Relaxed structures: Sc4FeCo3

In Sc4FeCo3, a fraction x of the Sc atoms was replaced by Zr. Every composition used one cell of 16 atoms with 8 of these sites, and the atoms and the lattice relaxed.

Sc4FeCo3 (Fmmm), relaxed in r2SCAN (VASP):
{"group": "Fmmm", "cell": {"a": 6.201, "b": 6.204, "c": 12.401}, "sites": [["Co", "4b", 0, 0, 0.5], ["Co", "8i", 0, 0, 0.2497], ["Fe", "4a", 0, 0, 0], ["Sc", "16j", 0.25, 0.25, 0.1238]]}

Sc4FeCo3 (started in Fmmm), relaxed in PBEsol (VASP) (doubtful: it relaxed to a cell whose proportions differ from the given one's by over 8%):
{"group": "I4/mmm", "cell": {"a": 4.341, "c": 12.275}, "sites": [["Co", "2b", 0, 0, 0.5], ["Co", "4e", 0, 0, 0.2497], ["Fe", "2a", 0, 0, 0], ["Sc", "8g", 0, 0.5, 0.1239]]}

Zr3Sc5Fe2Co6 (C2), spin-polarized, relaxed in PBEsol (VASP) (doubtful: it relaxed to a cell whose proportions differ from the given one's by over 8%):
{"group": "C2", "cell": {"a": 6.193, "b": 12.407, "c": 6.192, "beta": 90.12}, "sites": [["Co", "4c", 0.2471, 0.499, 0.2484], ["Co", "4c", 0.2472, 0.4995, 0.7514], ["Co", "4c", 0.248, 0.7507, 0.249], ["Fe", "4c", 0.2466, 0.7511, 0.7521], ["Sc", "2a", 0, 0.1236, 0], ["Sc", "2a", 0, 0.8769, 0], ["Sc", "2b", 0, 0.127, 0.5], ["Sc", "2b", 0, 0.3742, 0.5], ["Sc", "2b", 0, 0.6237, 0.5], ["Zr", "2a", 0, 0.3722, 0], ["Zr", "2a", 0, 0.6277, 0], ["Zr", "2b", 0, 0.8743, 0.5]]}

Zr5Sc3Fe2Co6 (C2), spin-polarized, relaxed in PBEsol (VASP) (doubtful: it relaxed to a cell whose proportions differ from the given one's by over 8%):
{"group": "C2", "cell": {"a": 6.237, "b": 12.466, "c": 6.235, "beta": 90.12}, "sites": [["Co", "4c", 0.2471, 0.5003, 0.2513], ["Co", "4c", 0.2475, 0.5008, 0.7491], ["Co", "4c", 0.2488, 0.7497, 0.2505], ["Fe", "4c", 0.2467, 0.7489, 0.7472], ["Sc", "2a", 0, 0.1234, 0], ["Sc", "2a", 0, 0.8766, 0], ["Sc", "2b", 0, 0.3746, 0.5], ["Zr", "2a", 0, 0.3724, 0], ["Zr", "2a", 0, 0.627, 0], ["Zr", "2b", 0, 0.1272, 0.5], ["Zr", "2b", 0, 0.6243, 0.5], ["Zr", "2b", 0, 0.8752, 0.5]]}

Zr3ScFeCo3 (C2/c), spin-polarized, relaxed in PBEsol (VASP) (doubtful: it relaxed to a cell whose proportions differ from the given one's by over 8%):
{"group": "C2/c", "cell": {"a": 6.26, "b": 12.482, "c": 6.257, "beta": 90.27}, "sites": [["Co", "4c", 0.25, 0.25, 0], ["Co", "8f", 0.2455, 0.4998, 0.4996], ["Fe", "4d", 0.25, 0.25, 0.5], ["Sc", "4e", 0, 0.1242, 0.75], ["Zr", "4e", 0, 0.1239, 0.25], ["Zr", "4e", 0, 0.3722, 0.75], ["Zr", "4e", 0, 0.374, 0.25]]}

Zr4FeCo3 (I4/mmm), spin-polarized, relaxed in r2SCAN (VASP):
{"group": "I4/mmm", "cell": {"a": 4.529, "c": 12.813}, "sites": [["Co", "2b", 0, 0, 0.5], ["Co", "4e", 0, 0, 0.251], ["Fe", "2a", 0, 0, 0], ["Zr", "8g", 0, 0.5, 0.1242]]}

Zr4FeCo3 (started in I4/mmm), spin-polarized, relaxed in PBEsol (VASP) (doubtful: it relaxed to a cell whose proportions differ from the given one's by over 8%):
{"group": "Fmmm", "cell": {"a": 6.292, "b": 6.295, "c": 12.519}, "sites": [["Co", "4b", 0, 0, 0.5], ["Co", "8i", 0, 0, 0.2499], ["Fe", "4a", 0, 0, 0], ["Zr", "16j", 0.25, 0.25, 0.1248]]}
